Relaxed structures: MnFe4Pt3Ni4

One point defect at a time was put into MnFe4Pt3Ni4: Fe vacancy (site 1 of 3); Ni vacancy (next to 6 Fe, 2 Ni and 4 Pt). The perfect cell has 48 atoms. Its lattice was held, and the atoms relaxed.

A neutral Fe vacancy (site 1 of 3) in MnFe4Pt3Ni4 (Pmmm), 48-atom cell, spin-polarized, relaxed in r2SCAN:
{"group": "Fmm2", "cell": {"a": 7.282, "b": 14.914, "c": 22.498}, "sites": [["Fe", "4a", 0, 0, 0.1614], ["Fe", "4a", 0, 0, 0.339], ["Fe", "4a", 0, 0, 0.4952], ["Fe", "4a", 0, 0, 0.6634], ["Fe", "4a", 0, 0, 0.9996], ["Fe", "8c", 0, 0.2473, 0.6628], ["Fe", "8c", 0, 0.2489, 0.9999], ["Fe", "8c", 0, 0.2497, 0.8384], ["Fe", "16e", 0.2497, 0.1245, 0.9994], ["Mn", "8c", 0, 0.1195, 0.7555], ["Mn", "8c", 0, 0.1263, 0.2502], ["Ni", "8c", 0, 0.1248, 0.9161], ["Ni", "8c", 0, 0.1249, 0.0844], ["Ni", "8c", 0, 0.125, 0.5833], ["Ni", "8c", 0, 0.1254, 0.4164], ["Ni", "16e", 0.2429, 0.127, 0.3356], ["Ni", "16e", 0.2481, 0.1246, 0.6645], ["Pt", "8b", 0.25, 0.25, 0.083], ["Pt", "8b", 0.25, 0.25, 0.2497], ["Pt", "8b", 0.25, 0.25, 0.4175], ["Pt", "8d", 0.2405, 0, 0.914], ["Pt", "8d", 0.2428, 0, 0.2505], ["Pt", "8d", 0.2477, 0, 0.582]]}

A neutral Fe vacancy (site 1 of 3) in MnFe4Pt3Ni4 (Pmmm), 48-atom cell, spin-polarized, relaxed in PBEsol:
{"group": "Fmm2", "cell": {"a": 7.285, "b": 14.532, "c": 22.086}, "sites": [["Fe", "4a", 0, 0, 0.0037], ["Fe", "4a", 0, 0, 0.1633], ["Fe", "4a", 0, 0, 0.3357], ["Fe", "4a", 0, 0, 0.5008], ["Fe", "4a", 0, 0, 0.8358], ["Fe", "8c", 0, 0.248, 0.1634], ["Fe", "8c", 0, 0.2487, 0.5004], ["Fe", "8c", 0, 0.2497, 0.8362], ["Fe", "16e", 0.2498, 0.1245, 0.5004], ["Mn", "8c", 0, 0.1212, 0.7452], ["Mn", "8c", 0, 0.1256, 0.2501], ["Ni", "8c", 0, 0.1248, 0.9167], ["Ni", "8c", 0, 0.1249, 0.4158], ["Ni", "8c", 0, 0.125, 0.0835], ["Ni", "8c", 0, 0.1257, 0.5837], ["Ni", "16e", 0.246, 0.1261, 0.1656], ["Ni", "16e", 0.2472, 0.1248, 0.8342], ["Pt", "8b", 0.25, 0.25, 0.0829], ["Pt", "8b", 0.25, 0.25, 0.2503], ["Pt", "8b", 0.25, 0.25, 0.4174], ["Pt", "8d", 0.2422, 0, 0.5856], ["Pt", "8d", 0.2478, 0, 0.249], ["Pt", "8d", 0.2492, 0, 0.9177]]}

A neutral Ni vacancy (next to 6 Fe, 2 Ni and 4 Pt) in MnFe4Pt3Ni4 (Pmmm), 48-atom cell, spin-polarized, relaxed in r2SCAN:
{"group": "Fmm2", "cell": {"a": 7.282, "b": 14.914, "c": 22.498}, "sites": [["Fe", "8b", 0.25, 0.25, 0.3754], ["Fe", "8c", 0, 0.1209, 0.7146], ["Fe", "8c", 0, 0.1238, 0.3751], ["Fe", "8c", 0, 0.1246, 0.0373], ["Fe", "8c", 0, 0.1248, 0.5371], ["Fe", "8c", 0, 0.1254, 0.213], ["Fe", "8c", 0, 0.1266, 0.8743], ["Fe", "8d", 0.2475, 0, 0.3739], ["Mn", "4a", 0, 0, 0.1255], ["Mn", "4a", 0, 0, 0.6251], ["Mn", "8c", 0, 0.2494, 0.6255], ["Ni", "4a", 0, 0, 0.2892], ["Ni", "4a", 0, 0, 0.4596], ["Ni", "4a", 0, 0, 0.954], ["Ni", "8b", 0.25, 0.25, 0.0395], ["Ni", "8b", 0.25, 0.25, 0.2104], ["Ni", "8c", 0, 0.2494, 0.7913], ["Ni", "8c", 0, 0.2498, 0.4592], ["Ni", "8d", 0.2477, 0, 0.2105], ["Ni", "8d", 0.2482, 0, 0.0393], ["Pt", "16e", 0.2494, 0.1245, 0.7927], ["Pt", "16e", 0.2496, 0.1249, 0.9577], ["Pt", "16e", 0.25, 0.125, 0.1251]]}

A neutral Ni vacancy (next to 6 Fe, 2 Ni and 4 Pt) in MnFe4Pt3Ni4 (Pmmm), 48-atom cell, spin-polarized, relaxed in PBEsol:
{"group": "Fmm2", "cell": {"a": 7.285, "b": 14.532, "c": 22.086}, "sites": [["Fe", "8b", 0.25, 0.25, 0.125], ["Fe", "8c", 0, 0.1227, 0.7882], ["Fe", "8c", 0, 0.1241, 0.6257], ["Fe", "8c", 0, 0.1244, 0.1251], ["Fe", "8c", 0, 0.1249, 0.9608], ["Fe", "8c", 0, 0.125, 0.4608], ["Fe", "8c", 0, 0.1256, 0.2889], ["Fe", "8d", 0.2496, 0, 0.1254], ["Mn", "4a", 0, 0, 0.3748], ["Mn", "4a", 0, 0, 0.8747], ["Mn", "8c", 0, 0.2498, 0.8748], ["Ni", "4a", 0, 0, 0.0409], ["Ni", "4a", 0, 0, 0.2102], ["Ni", "4a", 0, 0, 0.5414], ["Ni", "8b", 0.25, 0.25, 0.2906], ["Ni", "8b", 0.25, 0.25, 0.4593], ["Ni", "8c", 0, 0.25, 0.2087], ["Ni", "8c", 0, 0.25, 0.0412], ["Ni", "8d", 0.2478, 0, 0.2909], ["Ni", "8d", 0.2499, 0, 0.4591], ["Pt", "16e", 0.2472, 0.1234, 0.7078], ["Pt", "16e", 0.2498, 0.1249, 0.5422], ["Pt", "16e", 0.25, 0.1251, 0.8749]]}
